Relaxed structures: ScTiO

Films of ScTiO with (110) faces were cut to different thicknesses. Each has the bulk's composition, and bare surfaces. Indices refer to the conventional cell of the ordered crystal (P4/nmm). The in-plane lattice was held at the bulk's, and all atoms relaxed.

The (110) surface of ScTiO (P4/nmm), 4.4 Å film, relaxed in r2SCAN:
12
Lattice="7.9732 0 0 0 4.4661 0 0 0 15.2128" pbc="T T F"
O 6.933 1.117 6.391
O 1.041 3.35 6.391
Sc 1.104 1.117 6.566
Sc 6.869 3.35 6.566
Ti 4.89 1.117 6.681
Ti 3.083 3.35 6.681
Ti 3.083 1.117 8.532
Ti 4.89 3.35 8.532
Sc 6.869 1.117 8.647
Sc 1.104 3.35 8.647
O 1.041 1.117 8.822
O 6.933 3.35 8.822

The (110) surface of ScTiO (P4/nmm), 4.4 Å film, relaxed in PBEsol:
12
Lattice="7.9361 0 0 0 4.4253 0 0 0 15.2128" pbc="T T F"
O 6.883 1.106 6.382
O 1.053 3.319 6.382
Sc 1.083 1.106 6.584
Sc 6.854 3.319 6.584
Ti 4.866 1.106 6.685
Ti 3.07 3.319 6.685
Ti 3.07 1.106 8.527
Ti 4.866 3.319 8.527
Sc 6.854 1.106 8.629
Sc 1.083 3.319 8.629
O 1.053 1.106 8.831
O 6.883 3.319 8.831

The (110) surface of ScTiO (P4/nmm), 6.6 Å film, relaxed in r2SCAN:
18
Lattice="7.9732 0 0 0 4.4661 0 0 0 17.4256" pbc="T T F"
O 6.914 1.117 6.432
O 1.06 3.35 6.432
Sc 1.126 1.117 6.583
Ti 4.826 1.117 6.584
Ti 3.148 3.35 6.584
Sc 6.847 3.35 6.583
O 0.975 1.117 8.713
Ti 3.183 1.117 8.713
Sc 6.735 1.117 8.713
Sc 1.238 3.35 8.713
Ti 4.79 3.35 8.713
O 6.998 3.35 8.713
Sc 1.126 1.117 10.842
Ti 4.826 1.117 10.842
Ti 3.148 3.35 10.842
Sc 6.847 3.35 10.842
O 6.914 1.117 10.994
O 1.06 3.35 10.994

The (110) surface of ScTiO (P4/nmm), 6.6 Å film, relaxed in PBEsol:
18
Lattice="7.9361 0 0 0 4.4253 0 0 0 17.4256" pbc="T T F"
O 6.862 1.106 6.427
O 1.075 3.319 6.427
Sc 1.098 1.106 6.606
Ti 4.808 1.106 6.621
Ti 3.128 3.319 6.621
Sc 6.838 3.319 6.606
O 0.987 1.106 8.713
Ti 3.156 1.106 8.713
Sc 6.732 1.106 8.713
Sc 1.204 3.319 8.713
Ti 4.78 3.319 8.713
O 6.949 3.319 8.713
Sc 1.098 1.106 10.82
Ti 4.808 1.106 10.805
Ti 3.128 3.319 10.805
Sc 6.838 3.319 10.82
O 6.862 1.106 10.999
O 1.075 3.319 10.999

The (110) surface of ScTiO (P4/nmm), 8.9 Å film, relaxed in r2SCAN:
24
Lattice="7.9732 0 0 0 4.4661 0 0 0 19.6384" pbc="T T F"
Ti 4.872 1.117 6.534
O 6.941 1.117 6.457
O 1.033 3.35 6.457
Ti 3.101 3.35 6.534
Sc 1.124 1.117 6.579
Sc 6.85 3.35 6.579
Ti 3.232 1.117 8.566
Ti 4.742 3.35 8.566
O 0.988 1.117 8.712
Sc 6.712 1.117 8.743
Sc 1.262 3.35 8.743
O 6.985 3.35 8.712
Sc 1.262 1.117 10.895
O 6.985 1.117 10.926
O 0.988 3.35 10.926
Sc 6.712 3.35 10.895
Ti 4.742 1.117 11.073
Ti 3.232 3.35 11.073
Ti 3.101 1.117 13.104
Sc 6.85 1.117 13.059
Sc 1.124 3.35 13.059
Ti 4.872 3.35 13.104
O 1.033 1.117 13.182
O 6.941 3.35 13.182

The (110) surface of ScTiO (P4/nmm), 8.9 Å film, relaxed in PBEsol:
24
Lattice="7.9361 0 0 0 4.4253 0 0 0 19.6384" pbc="T T F"
O 6.889 1.106 6.456
O 1.047 3.319 6.456
Sc 1.103 1.106 6.595
Ti 4.844 1.106 6.584
Ti 3.092 3.319 6.584
Sc 6.833 3.319 6.595
Ti 3.193 1.106 8.599
Ti 4.743 3.319 8.599
O 1.001 1.106 8.725
Sc 6.73 1.106 8.742
Sc 1.206 3.319 8.742
O 6.935 3.319 8.725
Sc 1.206 1.106 10.896
O 6.935 1.106 10.914
O 1.001 3.319 10.914
Sc 6.73 3.319 10.896
Ti 4.743 1.106 11.039
Ti 3.193 3.319 11.039
Sc 6.833 1.106 13.044
Sc 1.103 3.319 13.044
Ti 3.092 1.106 13.054
Ti 4.844 3.319 13.054
O 1.047 1.106 13.182
O 6.889 3.319 13.182
